Relaxed structures: InScAl2O6

Biaxial strain was applied to InScAl2O6 in the (001) plane. Positive strain is tensile. Indices refer to the conventional cell of the ordered crystal (P21/c). The atoms and the rest of the lattice relaxed, so that the only stress is the imposed one.

InScAl2O6 (P21/c), -1% biaxial strain in the (001) plane, relaxed in PBE:
{"group": "P2_1/c", "cell": {"a": 8.426, "b": 5.085, "c": 5.186, "beta": 93.18}, "sites": [["Al", "4e", 0.2343, 0.5256, 0.5121], ["In", "2d", 0.5, 0, 0.5], ["O", "4e", 0.0833, 0.1513, 0.1661], ["O", "4e", 0.2364, 0.6511, 0.1761], ["O", "4e", 0.4048, 0.1385, 0.1474], ["Sc", "2c", 0, 0, 0.5]]}

InScAl2O6 (P21/c), -0.5% biaxial strain in the (001) plane, relaxed in PBE:
{"group": "P2_1/c", "cell": {"a": 8.468, "b": 5.111, "c": 5.172, "beta": 93.22}, "sites": [["Al", "4e", 0.2342, 0.5262, 0.5139], ["In", "2d", 0.5, 0, 0.5], ["O", "4e", 0.0837, 0.1514, 0.1659], ["O", "4e", 0.2358, 0.6514, 0.1772], ["O", "4e", 0.4045, 0.1379, 0.1476], ["Sc", "2c", 0, 0, 0.5]]}

InScAl2O6 (P21/c), +0.5% biaxial strain in the (001) plane, relaxed in PBE:
{"group": "P2_1/c", "cell": {"a": 8.553, "b": 5.162, "c": 5.145, "beta": 93.37}, "sites": [["Al", "4e", 0.2336, 0.0273, 0.0175], ["In", "2d", 0.5, 0, 0.5], ["O", "4e", 0.0842, 0.6516, 0.6656], ["O", "4e", 0.2343, 0.1519, 0.6797], ["O", "4e", 0.4039, 0.6362, 0.6479], ["Sc", "2c", 0, 0, 0.5]]}

InScAl2O6 (P21/c), +1% biaxial strain in the (001) plane, relaxed in PBE:
{"group": "P2_1/c", "cell": {"a": 8.596, "b": 5.188, "c": 5.132, "beta": 93.49}, "sites": [["Al", "4e", 0.2332, 0.0279, 0.0193], ["In", "2d", 0.5, 0, 0.5], ["O", "4e", 0.0845, 0.6516, 0.6656], ["O", "4e", 0.2334, 0.1522, 0.681], ["O", "4e", 0.4036, 0.6351, 0.648], ["Sc", "2c", 0, 0, 0.5]]}

InScAl2O6 (P21/c), +1% biaxial strain in the (001) plane, other dimensions held, relaxed in PBE:
{"group": "P2_1/c", "cell": {"a": 8.596, "b": 5.188, "c": 5.158, "beta": 93.31}, "sites": [["Al", "4e", 0.2335, 0.0282, 0.0202], ["In", "2d", 0.5, 0, 0.5], ["O", "4e", 0.0843, 0.6514, 0.6657], ["O", "4e", 0.2336, 0.1525, 0.6827], ["O", "4e", 0.4037, 0.6351, 0.6492], ["Sc", "2c", 0, 0, 0.5]]}
